Relaxed structures: TiPt3

In TiPt3, one Ti atom in 8 (site 2 of 2) was replaced by Fe or Cu. All runs used one cell of 32 atoms, in which the atoms and the lattice relaxed.

TiPt3 (P63/mmc), relaxed in r2SCAN+rVV10:
{"group": "P6_3/mmc", "cell": {"a": 5.531, "c": 9.01}, "sites": [["Pt", "6g", 0, 0.5, 0], ["Pt", "6h", 0.1668, 0.3336, 0.25], ["Ti", "2a", 0, 0, 0], ["Ti", "2d", "1/3", "2/3", 0.75]]}

Fe substituting for Ti (site 2 of 2) in TiPt3 (P63/mmc), 1 in 8, spin-polarized, relaxed in r2SCAN:
{"group": "P-6m2", "cell": {"a": 5.544, "c": 18.061}, "sites": [["Fe", "1a", 0, 0, 0], ["Pt", "3j", 0.0011, 0.5005, 0], ["Pt", "3k", 0.0008, 0.5004, 0.5], ["Pt", "6n", 0.1666, 0.3333, 0.3752], ["Pt", "6n", 0.1672, 0.3343, 0.1257], ["Pt", "6n", 0.3326, 0.1663, 0.2503], ["Ti", "1b", 0, 0, 0.5], ["Ti", "2h", "1/3", "2/3", 0.2469], ["Ti", "2i", "2/3", "1/3", 0.1241], ["Ti", "2i", "2/3", "1/3", 0.3747]]}

Fe substituting for Ti (site 2 of 2) in TiPt3 (P63/mmc), 1 in 8, spin-polarized, relaxed in PBEsol:
{"group": "P-6m2", "cell": {"a": 5.513, "c": 17.953}, "sites": [["Fe", "1a", 0, 0, 0], ["Pt", "3j", 0.0014, 0.5007, 0], ["Pt", "3k", 0.001, 0.5005, 0.5], ["Pt", "6n", 0.1666, 0.3333, 0.3751], ["Pt", "6n", 0.167, 0.3341, 0.1254], ["Pt", "6n", 0.3324, 0.1662, 0.2501], ["Ti", "1b", 0, 0, 0.5], ["Ti", "2h", "1/3", "2/3", 0.2469], ["Ti", "2i", "2/3", "1/3", 0.1239], ["Ti", "2i", "2/3", "1/3", 0.3746]]}

Fe substituting for Ti (site 2 of 2) in TiPt3 (P63/mmc), 1 in 8, spin-polarized, relaxed in r2SCAN+rVV10:
{"group": "P-6m2", "cell": {"a": 5.525, "c": 18.0}, "sites": [["Fe", "1a", 0, 0, 0], ["Pt", "3j", 0.0011, 0.5006, 0], ["Pt", "3k", 0.0008, 0.5004, 0.5], ["Pt", "6n", 0.1667, 0.3333, 0.3751], ["Pt", "6n", 0.1671, 0.3342, 0.1256], ["Pt", "6n", 0.3326, 0.1663, 0.2503], ["Ti", "1b", 0, 0, 0.5], ["Ti", "2h", "1/3", "2/3", 0.247], ["Ti", "2i", "2/3", "1/3", 0.1241], ["Ti", "2i", "2/3", "1/3", 0.3747]]}

Cu substituting for Ti (site 2 of 2) in TiPt3 (P63/mmc), 1 in 8, relaxed in r2SCAN:
{"group": "P-6m2", "cell": {"a": 5.539, "c": 18.047}, "sites": [["Cu", "1a", 0, 0, 0], ["Pt", "3j", 0.0022, 0.5011, 0], ["Pt", "3k", 0.0012, 0.5006, 0.5], ["Pt", "6n", 0.1666, 0.3333, 0.3752], ["Pt", "6n", 0.1674, 0.3347, 0.1257], ["Pt", "6n", 0.3322, 0.1661, 0.2503], ["Ti", "1b", 0, 0, 0.5], ["Ti", "2h", "1/3", "2/3", 0.2441], ["Ti", "2i", "2/3", "1/3", 0.1223], ["Ti", "2i", "2/3", "1/3", 0.3741]]}

Cu substituting for Ti (site 2 of 2) in TiPt3 (P63/mmc), 1 in 8, relaxed in PBEsol:
{"group": "P-6m2", "cell": {"a": 5.508, "c": 17.945}, "sites": [["Cu", "1a", 0, 0, 0], ["Pt", "3j", 0.0023, 0.5012, 0], ["Pt", "3k", 0.0014, 0.5007, 0.5], ["Pt", "6n", 0.1666, 0.3333, 0.3752], ["Pt", "6n", 0.1674, 0.3347, 0.1256], ["Pt", "6n", 0.332, 0.166, 0.2502], ["Ti", "1b", 0, 0, 0.5], ["Ti", "2h", "1/3", "2/3", 0.2446], ["Ti", "2i", "2/3", "1/3", 0.1225], ["Ti", "2i", "2/3", "1/3", 0.3741]]}

Cu substituting for Ti (site 2 of 2) in TiPt3 (P63/mmc), 1 in 8, relaxed in r2SCAN+rVV10:
{"group": "P-6m2", "cell": {"a": 5.519, "c": 17.985}, "sites": [["Cu", "1a", 0, 0, 0], ["Pt", "3j", 0.0022, 0.5011, 0], ["Pt", "3k", 0.0012, 0.5006, 0.5], ["Pt", "6n", 0.1667, 0.3333, 0.3751], ["Pt", "6n", 0.1673, 0.3346, 0.1256], ["Pt", "6n", 0.3322, 0.1661, 0.2502], ["Ti", "1b", 0, 0, 0.5], ["Ti", "2h", "1/3", "2/3", 0.2443], ["Ti", "2i", "2/3", "1/3", 0.1224], ["Ti", "2i", "2/3", "1/3", 0.3742]]}
